Relaxed structures: RuPdGe2Si2

In RuPdGe2Si2, every Ru atom was replaced by Co, Mo or Pt. Each began in the structure of RuPdGe2Si2, and the atoms and the lattice relaxed within its symmetry.

CoPdGe2Si2 (R-3m), relaxed in r2SCAN (VASP):
{"group": "R-3m", "cell": {"a": 3.977, "c": 19.929}, "sites": [["Co", "3a", 0, 0, 0], ["Ge", "6c", 0, 0, 0.372], ["Pd", "3b", 0, 0, 0.5], ["Si", "6c", 0, 0, 0.1178]]}

CoPdGe2Si2 (R-3m), relaxed in PBEsol (GPAW):
{"group": "R-3m", "cell": {"a": 3.98, "c": 19.855}, "sites": [["Co", "3a", 0, 0, 0], ["Ge", "6c", 0, 0, 0.3717], ["Pd", "3b", 0, 0, 0.5], ["Si", "6c", 0, 0, 0.1183]]}

MoPdGe2Si2 (R-3m), unstable to distortion according to a learned potential, relaxed in PBEsol (GPAW):
{"group": "R-3m", "cell": {"a": 3.881, "c": 22.892}, "sites": [["Ge", "6c", 0, 0, 0.3892], ["Mo", "3a", 0, 0, 0], ["Pd", "3b", 0, 0, 0.5], ["Si", "6c", 0, 0, 0.1171]]}

PtPdGe2Si2 (R-3m), relaxed in PBEsol (GPAW):
{"group": "R-3m", "cell": {"a": 4.187, "c": 20.132}, "sites": [["Ge", "6c", 0, 0, 0.3753], ["Pd", "3b", 0, 0, 0.5], ["Pt", "3a", 0, 0, 0], ["Si", "6c", 0, 0, 0.1275]]}

CoPdGe2Si2 (R-3m), held on the lattice of RuPdGe2Si2, relaxed in r2SCAN (VASP):
{"group": "R-3m", "cell": {"a": 4.099, "c": 20.26}, "sites": [["Co", "3a", 0, 0, 0], ["Ge", "6c", 0, 0, 0.3715], ["Pd", "3b", 0, 0, 0.5], ["Si", "6c", 0, 0, 0.1181]]}

CoPdGe2Si2 (R-3m), held on the lattice of RuPdGe2Si2, relaxed in PBEsol (GPAW):
{"group": "R-3m", "cell": {"a": 4.092, "c": 20.184}, "sites": [["Co", "3a", 0, 0, 0], ["Ge", "6c", 0, 0, 0.3713], ["Pd", "3b", 0, 0, 0.5], ["Si", "6c", 0, 0, 0.1185]]}
